Relaxed structures: LaYTe6

Sheets with different numbers of (001) layers were taken from layered LaYTe6, stacked as in the bulk. Indices refer to the conventional cell of the ordered crystal (Amm2). Each sheet stands free in vacuum, and its atoms and in-plane lattice relaxed.

A sheet of LaYTe6 (Amm2), 1 layer, relaxed in PBE+D3(BJ) (GPAW):
8
Lattice="4.3304 0 0 0 4.3303 0 0 0 22.2618" pbc="T T F"
Te 2.165 0 6.503
Te 0 2.165 6.503
Y 0 0 8.981
Te 2.165 2.165 9.857
Te 0 0 12.17
La 2.165 2.165 13.165
Te 2.165 0 15.764
Te 0 2.165 15.764

A sheet of LaYTe6 (Amm2), 2 layers, relaxed in PBE+D3(BJ) (GPAW):
16
Lattice="4.3301 0 0 0 4.3196 0 0 0 35.0975" pbc="T T F"
Te 2.165 0 6.502
Te 0 2.16 6.5
Y 0 0 8.982
Te 2.165 2.16 9.858
Te 0 0 12.166
La 2.165 2.16 13.169
Te 2.165 0 15.762
Te 0 2.16 15.759
Te 0 0 19.345
Te 2.165 2.16 19.338
Y 2.165 0 21.814
Te 0 2.16 22.694
Te 2.165 0 25.003
La 0 2.16 26.001
Te 0 0 28.604
Te 2.165 2.16 28.602
